Relaxed structures: La5YAu4Ag2

In La5YAu4Ag2, every Ag atom was replaced by Ga, In or Hg. Each began in the structure of La5YAu4Ag2, and the atoms and the lattice relaxed within its symmetry.

La5YAu4Ag2 (I4mm), relaxed in HSEsol:
{"group": "I4mm", "cell": {"a": 5.273, "c": 22.349}, "sites": [["Ag", "4b", 0, 0.5, 0.2449], ["Au", "4b", 0, 0.5, 0.0893], ["Au", "4b", 0, 0.5, 0.416], ["La", "2a", 0, 0, 0], ["La", "2a", 0, 0, 0.1644], ["La", "2a", 0, 0, 0.3367], ["La", "2a", 0, 0, 0.502], ["La", "2a", 0, 0, 0.8336], ["Y", "2a", 0, 0, 0.6631]]}

La5YAu4Ga2 (I4mm), relaxed in PBEsol:
{"group": "I4mm", "cell": {"a": 5.207, "c": 22.17}, "sites": [["Au", "4b", 0, 0.5, 0.0904], ["Au", "4b", 0, 0.5, 0.4155], ["Ga", "4b", 0, 0.5, 0.2461], ["La", "2a", 0, 0, 0.0004], ["La", "2a", 0, 0, 0.1671], ["La", "2a", 0, 0, 0.3342], ["La", "2a", 0, 0, 0.5012], ["La", "2a", 0, 0, 0.8284], ["Y", "2a", 0, 0, 0.6648]]}

La5YAu4Ga2 (I4mm), relaxed in r2SCAN+SOC:
{"group": "I4mm", "cell": {"a": 5.267, "c": 22.578}, "sites": [["Au", "4b", 0, 0.5, 0.0902], ["Au", "4b", 0, 0.5, 0.4167], ["Ga", "4b", 0, 0.5, 0.2458], ["La", "2a", 0, 0, 0.1666], ["La", "2a", 0, 0, 0.3352], ["La", "2a", 0, 0, 0.5021], ["La", "2a", 0, 0, 0.8278], ["La", "2a", 0, 0, 0.9992], ["Y", "2a", 0, 0, 0.6637]]}

La5YAu4Ga2 (I4mm), relaxed in HSE06:
{"group": "I4mm", "cell": {"a": 5.285, "c": 22.695}, "sites": [["Au", "4b", 0, 0.5, 0.0904], ["Au", "4b", 0, 0.5, 0.4163], ["Ga", "4b", 0, 0.5, 0.2461], ["La", "2a", 0, 0, 0.1665], ["La", "2a", 0, 0, 0.3342], ["La", "2a", 0, 0, 0.5027], ["La", "2a", 0, 0, 0.8276], ["La", "2a", 0, 0, 0.9984], ["Y", "2a", 0, 0, 0.6649]]}

La5YAu4Ga2 (I4mm), relaxed in HSEsol:
{"group": "I4mm", "cell": {"a": 5.225, "c": 22.443}, "sites": [["Au", "4b", 0, 0.5, 0.0908], ["Au", "4b", 0, 0.5, 0.4159], ["Ga", "4b", 0, 0.5, 0.2459], ["La", "2a", 0, 0, 0.1664], ["La", "2a", 0, 0, 0.3342], ["La", "2a", 0, 0, 0.5022], ["La", "2a", 0, 0, 0.828], ["La", "2a", 0, 0, 0.9988], ["Y", "2a", 0, 0, 0.6649]]}

La5YAu4In2 (I4mm), relaxed in PBEsol:
{"group": "I4mm", "cell": {"a": 5.248, "c": 22.935}, "sites": [["Au", "4b", 0, 0.5, 0.0867], ["Au", "4b", 0, 0.5, 0.4192], ["In", "4b", 0, 0.5, 0.2465], ["La", "2a", 0, 0, 0.0001], ["La", "2a", 0, 0, 0.1589], ["La", "2a", 0, 0, 0.3408], ["La", "2a", 0, 0, 0.5005], ["La", "2a", 0, 0, 0.837], ["Y", "2a", 0, 0, 0.6579]]}

La5YAu4In2 (I4mm), relaxed in r2SCAN+SOC:
{"group": "I4mm", "cell": {"a": 5.315, "c": 23.281}, "sites": [["Au", "4b", 0, 0.5, 0.087], ["Au", "4b", 0, 0.5, 0.4198], ["In", "4b", 0, 0.5, 0.2462], ["La", "2a", 0, 0, 0.1587], ["La", "2a", 0, 0, 0.3417], ["La", "2a", 0, 0, 0.5015], ["La", "2a", 0, 0, 0.8363], ["La", "2a", 0, 0, 0.999], ["Y", "2a", 0, 0, 0.6569]]}

La5YAu4In2 (I4mm), relaxed in HSE06:
{"group": "I4mm", "cell": {"a": 5.338, "c": 23.32}, "sites": [["Au", "4b", 0, 0.5, 0.0873], ["Au", "4b", 0, 0.5, 0.4193], ["In", "4b", 0, 0.5, 0.2464], ["La", "2a", 0, 0, 0.1595], ["La", "2a", 0, 0, 0.3405], ["La", "2a", 0, 0, 0.5022], ["La", "2a", 0, 0, 0.835], ["La", "2a", 0, 0, 0.9983], ["Y", "2a", 0, 0, 0.6584]]}

La5YAu4In2 (I4mm), relaxed in HSEsol:
{"group": "I4mm", "cell": {"a": 5.278, "c": 23.046}, "sites": [["Au", "4b", 0, 0.5, 0.0876], ["Au", "4b", 0, 0.5, 0.4191], ["In", "4b", 0, 0.5, 0.2463], ["La", "2a", 0, 0, 0.1594], ["La", "2a", 0, 0, 0.3403], ["La", "2a", 0, 0, 0.5017], ["La", "2a", 0, 0, 0.8354], ["La", "2a", 0, 0, 0.9988], ["Y", "2a", 0, 0, 0.6584]]}

La5YAu4Hg2 (I4mm), relaxed in PBEsol:
{"group": "I4mm", "cell": {"a": 5.273, "c": 22.403}, "sites": [["Au", "4b", 0, 0.5, 0.0879], ["Au", "4b", 0, 0.5, 0.4175], ["Hg", "4b", 0, 0.5, 0.2459], ["La", "2a", 0, 0, 0.0006], ["La", "2a", 0, 0, 0.1621], ["La", "2a", 0, 0, 0.3388], ["La", "2a", 0, 0, 0.5008], ["La", "2a", 0, 0, 0.835], ["Y", "2a", 0, 0, 0.6604]]}

La5YAu4Hg2 (I4mm), relaxed in r2SCAN+SOC:
{"group": "I4mm", "cell": {"a": 5.336, "c": 22.671}, "sites": [["Au", "4b", 0, 0.5, 0.0883], ["Au", "4b", 0, 0.5, 0.4171], ["Hg", "4b", 0, 0.5, 0.2457], ["La", "2a", 0, 0, 0.1623], ["La", "2a", 0, 0, 0.3393], ["La", "2a", 0, 0, 0.5021], ["La", "2a", 0, 0, 0.8337], ["La", "2a", 0, 0, 0.9996], ["Y", "2a", 0, 0, 0.6608]]}

La5YAu4Hg2 (I4mm), relaxed in HSE06:
{"group": "I4mm", "cell": {"a": 5.37, "c": 22.768}, "sites": [["Au", "4b", 0, 0.5, 0.088], ["Au", "4b", 0, 0.5, 0.417], ["Hg", "4b", 0, 0.5, 0.246], ["La", "2a", 0, 0, 0.1623], ["La", "2a", 0, 0, 0.3392], ["La", "2a", 0, 0, 0.5026], ["La", "2a", 0, 0, 0.8335], ["La", "2a", 0, 0, 0.9993], ["Y", "2a", 0, 0, 0.6612]]}

La5YAu4Hg2 (I4mm), relaxed in HSEsol:
{"group": "I4mm", "cell": {"a": 5.309, "c": 22.5}, "sites": [["Au", "4b", 0, 0.5, 0.0881], ["Au", "4b", 0, 0.5, 0.417], ["Hg", "4b", 0, 0.5, 0.2458], ["La", "2a", 0, 0, 0.1623], ["La", "2a", 0, 0, 0.3388], ["La", "2a", 0, 0, 0.5021], ["La", "2a", 0, 0, 0.8338], ["La", "2a", 0, 0, 0.9998], ["Y", "2a", 0, 0, 0.6612]]}

La5YAu4In2 (I4mm), held on the lattice of La5YAu4Ag2, relaxed in r2SCAN:
{"group": "I4mm", "cell": {"a": 5.313, "c": 22.538}, "sites": [["Au", "4b", 0, 0.5, 0.0876], ["Au", "4b", 0, 0.5, 0.4189], ["In", "4b", 0, 0.5, 0.2461], ["La", "2a", 0, 0, 0.0001], ["La", "2a", 0, 0, 0.1597], ["La", "2a", 0, 0, 0.3404], ["La", "2a", 0, 0, 0.5006], ["La", "2a", 0, 0, 0.8357], ["Y", "2a", 0, 0, 0.6585]]}

La5YAu4In2 (I4mm), held on the lattice of La5YAu4Ag2, relaxed in PBEsol:
{"group": "I4mm", "cell": {"a": 5.234, "c": 22.22}, "sites": [["Au", "4b", 0, 0.5, 0.0872], ["Au", "4b", 0, 0.5, 0.4185], ["In", "4b", 0, 0.5, 0.2464], ["La", "2a", 0, 0, 0.0008], ["La", "2a", 0, 0, 0.1595], ["La", "2a", 0, 0, 0.3402], ["La", "2a", 0, 0, 0.4999], ["La", "2a", 0, 0, 0.8366], ["Y", "2a", 0, 0, 0.6588]]}

La5YAu4In2 (I4mm), held on the lattice of La5YAu4Ag2, relaxed in r2SCAN+SOC:
{"group": "I4mm", "cell": {"a": 5.304, "c": 22.516}, "sites": [["Au", "4b", 0, 0.5, 0.0879], ["Au", "4b", 0, 0.5, 0.4187], ["In", "4b", 0, 0.5, 0.246], ["La", "2a", 0, 0, 0.1594], ["La", "2a", 0, 0, 0.3409], ["La", "2a", 0, 0, 0.5007], ["La", "2a", 0, 0, 0.836], ["La", "2a", 0, 0, 0.9999], ["Y", "2a", 0, 0, 0.658]]}

La5YAu4In2 (I4mm), held on the lattice of La5YAu4Ag2, relaxed in HSE06:
{"group": "I4mm", "cell": {"a": 5.336, "c": 22.624}, "sites": [["Au", "4b", 0, 0.5, 0.0883], ["Au", "4b", 0, 0.5, 0.4183], ["In", "4b", 0, 0.5, 0.2462], ["La", "2a", 0, 0, 0.16], ["La", "2a", 0, 0, 0.3397], ["La", "2a", 0, 0, 0.5015], ["La", "2a", 0, 0, 0.8349], ["La", "2a", 0, 0, 0.999], ["Y", "2a", 0, 0, 0.6593]]}

La5YAu4In2 (I4mm), held on the lattice of La5YAu4Ag2, relaxed in HSEsol:
{"group": "I4mm", "cell": {"a": 5.273, "c": 22.351}, "sites": [["Au", "4b", 0, 0.5, 0.0886], ["Au", "4b", 0, 0.5, 0.4181], ["In", "4b", 0, 0.5, 0.2461], ["La", "2a", 0, 0, 0.1599], ["La", "2a", 0, 0, 0.3396], ["La", "2a", 0, 0, 0.5009], ["La", "2a", 0, 0, 0.8353], ["La", "2a", 0, 0, 0.9995], ["Y", "2a", 0, 0, 0.6593]]}
